Relaxed structures: NiFe

In NiFe, a fraction x of the Fe atoms was replaced by Mn. Every composition used one cell of 8 atoms with 4 of these sites, and the atoms and the lattice relaxed.

NiFe (P4/mmm), spin-polarized, relaxed in LDA (our DFT code):
{"group": "P4/mmm", "cell": {"a": 2.426, "c": 3.507}, "sites": [["Fe", "1a", 0, 0, 0], ["Ni", "1d", 0.5, 0.5, 0.5]]}

NiFe (P4/mmm), spin-polarized, relaxed in r2SCAN+rVV10 (our DFT code):
{"group": "P4/mmm", "cell": {"a": 2.505, "c": 3.522}, "sites": [["Fe", "1a", 0, 0, 0], ["Ni", "1d", 0.5, 0.5, 0.5]]}

Ni4MnFe3 (I4/mmm), spin-polarized, relaxed in LDA (our DFT code):
{"group": "I4/mmm", "cell": {"a": 4.842, "c": 7.022}, "sites": [["Fe", "2b", 0, 0, 0.5], ["Fe", "4c", 0, 0.5, 0], ["Mn", "2a", 0, 0, 0], ["Ni", "8f", 0.25, 0.25, 0.25]]}

Ni4MnFe3 (I4/mmm), spin-polarized, relaxed in r2SCAN+rVV10 (our DFT code) (doubtful):
{"group": "I4/mmm", "cell": {"a": 5.159, "c": 6.837}, "sites": [["Fe", "2b", 0, 0, 0.5], ["Fe", "4c", 0, 0.5, 0], ["Mn", "2a", 0, 0, 0], ["Ni", "8f", 0.25, 0.25, 0.25]]}

Ni2MnFe (P4/mmm), spin-polarized, relaxed in LDA (our DFT code):
{"group": "P4/mmm", "cell": {"a": 3.399, "c": 3.522}, "sites": [["Fe", "1c", 0.5, 0.5, 0], ["Mn", "1a", 0, 0, 0], ["Ni", "2e", 0, 0.5, 0.5]]}

Ni4Mn3Fe (I4/mmm), spin-polarized, relaxed in r2SCAN+rVV10 (our DFT code) (doubtful: it relaxed to a cell whose proportions differ from the given one's by over 8%):
{"group": "I4/mmm", "cell": {"a": 5.59, "c": 6.177}, "sites": [["Fe", "2b", 0, 0, 0.5], ["Mn", "2a", 0, 0, 0], ["Mn", "4c", 0, 0.5, 0], ["Ni", "8f", 0.25, 0.25, 0.25]]}

NiMn (P4/mmm), spin-polarized, relaxed in PBEsol (VASP):
{"group": "P4/mmm", "cell": {"a": 2.87, "c": 2.873}, "sites": [["Mn", "1a", 0, 0, 0], ["Ni", "1d", 0.5, 0.5, 0.5]]}

NiMn (started in P4/mmm), spin-polarized, relaxed in LDA (our DFT code):
{"group": "Pm-3m", "cell": {"a": 2.828}, "sites": [["Mn", "1a", 0, 0, 0], ["Ni", "1b", 0.5, 0.5, 0.5]]}

NiMn (P4/mmm), spin-polarized, relaxed in r2SCAN+rVV10 (our DFT code):
{"group": "P4/mmm", "cell": {"a": 2.91, "c": 2.908}, "sites": [["Mn", "1a", 0, 0, 0], ["Ni", "1d", 0.5, 0.5, 0.5]]}
